Monoclinic FeCoPd4Cu10 from first principles

This crystal was derived from CoPd2Ni5 (Immm) by replacing 50% of the Co by Fe in an ordered pattern, then replacing Ni by Cu.

Structure relaxed by PBEsol in a DFT program. Also run on that structure: the hybrid HSE06. Relaxed separately: the machine-learned potential PET-OMat-S.

Computing times, on virtual CPUs of a shared AMD EPYC server
Method | k-points | One run
PBEsol | 7×6×6 | 2.5 min on 2 CPUs
r2SCAN | 7×6×6 | 1.9 min on 4 CPUs
HSE06 | 7×6×6 | 3.4 min on 16 CPUs
HSE12s | 7×6×6 | 4.1 min on 16 CPUs
PET-OMat-S | n/a | under 1 s on 1 CPU
One run is the wall time to compute the 16-atom cell from scratch, at fixed geometry with those k-points, plus any analysis of its bands, orbitals and charges, which differs between methods.

HSE06 tends to make a metal's bands too wide and its moments too large, so a GGA is often nearer to measurement. The density of states is a broadened average over interpolated bands, and can be 20% or more from the value at the Fermi level itself. The spins were started parallel, and another order may lie lower.

The crystal is monoclinic (C2/m). Its primitive cell in POSCAR format:
FeCoPd4Cu10
1.0
0 -5.1425 0.0132
0 2.5687 -4.9875
7.7014 -1.2843 2.4937
Fe Co Cu Pd
1 1 10 4
Direct
0 0 0
0.5 0 0
0.7489 0.4976 0
0.2511 0.5024 0
0.3744 0.3617 0.2286
0.8732 0.3617 0.2287
0.1268 0.6383 0.7713
0.6256 0.6383 0.7714
0.6256 0.867 0.2286
0.1268 0.8671 0.2287
0.8732 0.1329 0.7713
0.3744 0.133 0.7714
0.7501 0.7389 0.4766
0.2499 0.7377 0.4766
0.7501 0.2623 0.5234
0.2499 0.2611 0.5234

At 0 K, PET-OMat-S finds no imaginary vibration in a supercell of 64 atoms. In PBEsol it is unstable against its elements.

Property | PBEsol | HSE06 | PET-OMat-S
Formation energy (eV/atom) | 0.068 | n/a | 0.046
Spin moment per atom (μB) | 0.28 | 0.34 | n/a
Volume per atom (Å³) | 12.33 | n/a | 12.87
Bulk modulus (GPa) | n/a | n/a | 150
Density of states within 0.4 eV of E_F (states/eV per atom) | 0.68 | 0.27 | n/a

It has no band gap in PBEsol. It has none in HSE06 or HSE12s either.